Relaxed structures: Au4Ag7Sb

One point defect at a time was put into Au4Ag7Sb: Ag interstitial; N interstitial. The perfect cell has 36 atoms. Its lattice was held, and the atoms relaxed.

A neutral Ag interstitial in Au4Ag7Sb (C2/m), 36-atom cell, relaxed in r2SCAN:
37
Lattice="4.6478 -6.2568 -0.044 -4.6478 -6.2568 0.044 3.8741 0 -11.1983" pbc="T T T"
Ag 3.93 -8.33 -11.169
Ag -0.729 -6.257 -11.15
Ag 3.93 -4.184 -11.169
Au 6.65 -8.316 -10.328
Au 2.033 -6.257 -10.284
Au 6.65 -4.197 -10.328
Ag 4.711 -10.399 -9.438
Ag 4.706 -6.257 -9.383
Ag 4.711 -2.115 -9.438
Ag 7.519 -6.257 -8.585
Ag 2.846 -8.398 -8.521
Ag 2.846 -4.115 -8.521
Au 0.972 -6.257 -7.818
Au 5.563 -8.363 -7.694
Au 5.563 -4.151 -7.694
Ag 3.583 -6.257 -6.746
Ag -0.673 -8.126 -6.55
Ag -0.673 -4.388 -6.55
Sb 6.186 -6.257 -6
Sb 2.045 -8.788 -5.719
Sb 2.045 -3.725 -5.719
Ag 1.365 -6.257 -5.133
Ag 4.635 -8.291 -4.54
Ag 4.635 -4.223 -4.54
Ag -1.038 -6.257 -4.28
Au 2.673 -10.131 -3.44
Au 2.673 -2.382 -3.44
Au 3.17 -6.257 -3.23
Ag 0.849 -8.091 -2.826
Ag 0.849 -4.422 -2.826
Ag -3.458 -6.257 -2.629
Ag -0.728 -10.373 -1.664
Ag -0.728 -2.141 -1.664
Ag -0.875 -6.257 -1.615
Au -2.717 -8.376 -0.788
Au 1.863 -6.257 -0.83
Au -2.717 -4.138 -0.788

A neutral Ag interstitial in Au4Ag7Sb (C2/m), 36-atom cell, relaxed in PBEsol:
37
Lattice="4.6012 -6.1809 -0.0337 -4.6012 -6.1809 0.0337 3.812 0 -11.0272" pbc="T T T"
Ag 3.859 -8.231 -11.002
Ag -0.751 -6.181 -10.986
Ag 3.859 -4.13 -11.002
Au 6.549 -8.206 -10.157
Au 6.549 -4.156 -10.157
Au 1.974 -6.181 -10.139
Ag 4.626 -10.278 -9.282
Ag 4.626 -2.084 -9.282
Ag 4.627 -6.181 -9.247
Ag 2.773 -8.299 -8.396
Ag 7.399 -6.181 -8.408
Ag 2.773 -4.063 -8.396
Au 0.943 -6.181 -7.689
Au 5.456 -8.251 -7.553
Au 5.456 -4.111 -7.553
Ag 3.549 -6.181 -6.634
Ag -0.683 -8.023 -6.43
Ag -0.683 -4.339 -6.43
Sb 6.11 -6.181 -5.832
Sb 2.029 -8.666 -5.658
Sb 2.029 -3.696 -5.658
Ag 1.356 -6.181 -5.047
Ag 4.592 -8.219 -4.486
Ag 4.592 -4.142 -4.486
Ag -1.009 -6.181 -4.222
Au 2.661 -10.015 -3.403
Au 2.661 -2.347 -3.403
Au 3.168 -6.181 -3.211
Ag 0.863 -8.004 -2.787
Ag 0.863 -4.358 -2.787
Ag -3.408 -6.181 -2.602
Ag -0.731 -10.252 -1.646
Ag -0.853 -6.181 -1.595
Ag -0.731 -2.11 -1.646
Au -2.698 -8.283 -0.785
Au 1.858 -6.181 -0.831
Au -2.698 -4.079 -0.785

A neutral N interstitial in Au4Ag7Sb (C2/m), 36-atom cell, relaxed in r2SCAN:
37
Lattice="4.6478 -6.2568 -0.044 -4.6478 -6.2568 0.044 3.8741 0 -11.1983" pbc="T T T"
Ag 3.853 -8.332 -11.183
Ag 8.5 -6.268 -11.227
Au 6.63 -8.32 -10.335
Au 1.983 -6.28 -10.291
Au 6.623 -4.171 -10.299
Ag 4.763 -10.428 -9.418
Ag 4.754 -6.244 -9.397
Ag 4.754 -2.098 -9.397
Ag 7.557 -6.242 -8.557
Ag 2.9 -4.171 -8.56
Ag 2.909 -8.357 -8.513
Au 5.706 -8.346 -7.615
Au 1.058 -6.253 -7.571
Au 5.643 -4.171 -7.575
Ag 3.756 -10.428 -6.771
Ag -0.801 -8.215 -6.604
Ag 3.847 -6.385 -6.648
Sb 2.291 -4.171 -5.798
Sb 1.88 -8.337 -5.573
Sb 6.527 -6.262 -5.617
N 0.475 -4.171 -4.948
Ag 4.651 -8.256 -4.555
Ag 0.003 -6.343 -4.511
Ag 0.054 -10.428 -4.447
Au -1.815 -8.357 -3.571
Au 2.832 -6.242 -3.615
Au 2.701 -10.428 -3.524
Ag 0.91 -4.171 -2.67
Ag 0.944 -8.307 -2.65
Ag -3.703 -6.292 -2.606
Ag -0.925 -10.428 -1.752
Ag -0.919 -6.248 -1.773
Ag -0.919 -2.094 -1.773
Au 1.836 -10.428 -0.864
Au 1.858 -6.241 -0.905
Au 1.858 -2.101 -0.905
Ag -0.018 -4.171 -0.005

A neutral N interstitial in Au4Ag7Sb (C2/m), 36-atom cell, relaxed in PBEsol:
37
Lattice="4.6012 -6.1809 -0.0337 -4.6012 -6.1809 0.0337 3.812 0 -11.0272" pbc="T T T"
Ag 3.792 -8.23 -11.014
Ag 8.394 -6.192 -11.047
Ag 3.793 -4.121 -11.025
Au 6.536 -8.224 -10.166
Au 1.935 -6.198 -10.132
Au 6.53 -4.121 -10.131
Ag 4.684 -10.302 -9.281
Ag 4.675 -6.173 -9.245
Ag 4.675 -2.068 -9.245
Ag 2.836 -8.245 -8.375
Ag 7.438 -6.178 -8.408
Ag 2.833 -4.121 -8.411
Au 5.608 -8.251 -7.47
Au 1.007 -6.171 -7.436
Au 5.545 -4.121 -7.439
Ag 3.698 -10.302 -6.677
Ag -0.815 -8.139 -6.498
Ag 3.786 -6.283 -6.531
Sb 2.226 -4.121 -5.68
Sb 1.869 -8.246 -5.5
Sb 6.47 -6.176 -5.533
N 0.376 -4.121 -4.843
Ag 4.618 -8.134 -4.489
Ag 0.017 -6.289 -4.455
Ag 0.07 -10.302 -4.416
Au 2.808 -6.146 -3.575
Au 2.715 -10.302 -3.493
Au -1.793 -8.277 -3.542
Ag 0.954 -8.22 -2.621
Ag -3.647 -6.203 -2.588
Ag 0.92 -4.121 -2.62
Ag -0.899 -6.183 -1.756
Ag -0.899 -2.058 -1.756
Ag -0.9 -10.302 -1.732
Au -2.755 -8.253 -0.853
Au 1.846 -6.17 -0.887
Au -2.77 -4.121 -0.826
